Computed properties of ScZrRuIn (P4mm)

The starting structure is a calculated one from the Alexandria database (agm005193272).

VASP relaxed the cell in r2SCAN, with PBE PAW potentials (Sc_sv, Zr_sv, Ru_pv, In_d), a 450 eV cutoff, Gaussian smearing of 0.1 eV. That geometry also served for RPA@r2SCAN (VASP). A copy was also relaxed with the hybrid HSE06 (VASP) and PBEsol (GPAW).

Computing times, on virtual CPUs of a shared Intel Xeon server
Method | k-points | One run
r2SCAN (VASP) | 12×12×5 | not given
r2SCAN (GPAW) | 12×12×5 | 5.1 min on 4 CPUs
PBEsol (GPAW) | 12×12×5 | 3.2 min on 2 CPUs
SCAN (VASP) | 12×12×5 | not given
r2SCANh (VASP) | 5×5×2 | not given
HSE06 (VASP) | 5×5×2 | not given
RPA@r2SCAN (VASP) | n/a | not given
PBEsol+DMFT (w2dynamics) | 14×14×6 | not given
One run is the wall time to compute the 4-atom cell from scratch, at fixed geometry with those k-points, plus any analysis of its bands, orbitals and charges, which differs between methods. Semilocal runs correct the energies, forces and stresses of r2SCANh (VASP) and HSE06 (VASP) for a coarse k-mesh, and a single run's time leaves them out. The RPA's time for a cell covers about twenty starts of its program, on the primitive cell and several k-meshes, which count as one run. DMFT's k-points and times are for primitive cells, which can have fewer atoms, and one run covers its bands and all the iterations of its loop.

The RPA's numerical error is about 5 meV per atom in a crystal with a clear gap and 15 in one without, or at times three times that, so it doesn't resolve smaller differences.

The crystal is tetragonal, P4mm (No. 99), with a = 3.249 Å, c = 7.409 Å. Its sites are Sc 1a (0, 0, 0.000); Zr 1a (0, 0, 0.429); Ru 1b (1/2, 1/2, 0.209); In 1b (1/2, 1/2, 0.717).

Method | Formation energy (eV/atom) | Volume per atom (Å³) | Highest TO phonon at Γ (cm⁻¹)
r2SCAN | −0.607 | 19.55 | n/a
HSE06 | −0.667 | 19.37 | n/a
PBEsol | −0.551 | 18.90 | 266
RPA@r2SCAN | −0.544 | n/a | n/a

It has no band gap in r2SCAN. It has none in HSE06 either. Dynamical mean-field theory (PBEsol+DMFT in w2dynamics; U = 4.7 eV and J = 0.62 eV on Ru d) describes the paramagnet at 600 K. Such results depend on U and J. The paramagnet is a Fermi liquid. It has a mass enhancement of 1.0 and no large unscreened d moment.

At 0 K, PBEsol finds no imaginary vibration at the zone centre.